Computed properties of BaSrAl4Ga4 (C2/m)

This crystal was modelled from BaSrGa8 (C2/m; itself made from SrAl4 by substitution) by replacing 50% of the Ga by Al in an ordered pattern.

Method
PBE: plane-wave DFT (GPAW), gave the structure
MACE-MPA-0: machine-learned potential, relaxed for itself

Computing times, on virtual CPUs of a shared server
Method | k-points | One run
PBE (GPAW) | 8×8×4 | 3.7 min on 6 CPUs
r2SCAN (VASP) | 8×8×4 | not given
MACE-MPA-0 | n/a | under 1 s on 1 CPU
One run is the wall time to compute the 10-atom cell from scratch, at fixed geometry with those k-points, plus any analysis of its bands, orbitals and charges, which differs between methods.

The density of states is a broadened average over interpolated bands, and can be 20% or more from the value at the Fermi level itself.

Structure
The crystal is monoclinic (C2/m). Its primitive cell in extended XYZ format, in Å:
10
Lattice="6.049 -2.231 0.1013 6.049 2.231 0.1013 -3.4146 0 8.238" pbc="T T T"
Al 8.68 0 1.157
Al 1.776 0 3.111
Al 6.907 0 5.33
Al 0.003 0 7.284
Ga 4.026 0 1.631
Ga 6.459 0 2.648
Ga 2.225 0 5.792
Ga 4.658 0 6.809
Sr 0 0 0
Ba -1.707 0 4.119

Properties
Property | PBE | MACE-MPA-0
Formation energy (eV/atom) | −0.356 | −0.381
Volume per atom (Å³) | 22.39 | 22.11
Bulk modulus (GPa) | n/a | 51
Density of states within 0.4 eV of E_F (states/eV per atom) | 0.31 | n/a

It has no band gap in PBE.

Stability
At 0 K, MACE-MPA-0 finds no imaginary vibration in a supercell of 80 atoms.